Computed properties of CoNi2SO6 (R3)

This crystal was modelled from CoNi2TeO6 (R3; itself made from Ni3TeO6 by substitution) by replacing Te by S.

Method
GPAW relaxed the cell in PBE, with GPAW's PBE PAW data sets, plane waves to 800 eV, Gaussian smearing of 0.02 eV. That geometry also served for AM05+U (VASP; U = 5 eV on Co d, U = 6.4 eV on Ni d). A copy was also relaxed with the machine-learned potential SevenNet-l3i5.

Computing times, on virtual CPUs of a shared server
Method | k-points | One run
PBE (GPAW) | 6×6×6 | 3.1 min on 8 CPUs
AM05+U (VASP) | 6×6×6 | not given
SevenNet-l3i5 | n/a | 1.1 s on 1 CPU
One run is the wall time to compute the 10-atom cell from scratch, at fixed geometry with those k-points, plus any analysis of its bands, orbitals and charges, which differs between methods.

The formation energy's elemental references include the S8 molecule. Bulk CoNi2SO6 was computed with one antiparallel order, which can lower its symmetry. At its relaxed geometry under PBE, the parallel order ends about 85 meV per magnetic atom higher, and no other order was tried.

Structure
The crystal is trigonal (R3). Its primitive cell in extended XYZ format, in Å:
10
Lattice="2.4713 1.4268 -4.596 0 -2.8536 -4.596 -2.4713 1.4268 -4.596" pbc="T T T"
O 1.817 -0.162 -5.976
O -0.768 1.655 -5.976
O -1.049 -1.492 -5.976
O 0.742 -1.199 -8.514
O -1.409 -0.043 -8.514
O 0.667 1.242 -8.514
Co 0 0 -6.986
Ni 0 0 -0.268
Ni 0 0 -3.358
S 0 0 -9.778

Properties
Band gap (eV): PBE gives 0.00, AM05+U gives 1.53
Formation energy (eV/atom): PBE gives −0.622
Spin moment per atom (μB): PBE gives 0.30, AM05+U gives 0.30
Volume per atom (Å³): PBE gives 9.72, SevenNet-l3i5 gives 9.70

It has no band gap in PBE. In VASP, PBE gives a formation energy of −0.672 eV/atom. Local-orbital PBE in the program CP2K has no result, as it didn't converge within the allowed steps.

Stability
At 0 K, SevenNet-l3i5 finds no imaginary vibration in a supercell of 80 atoms.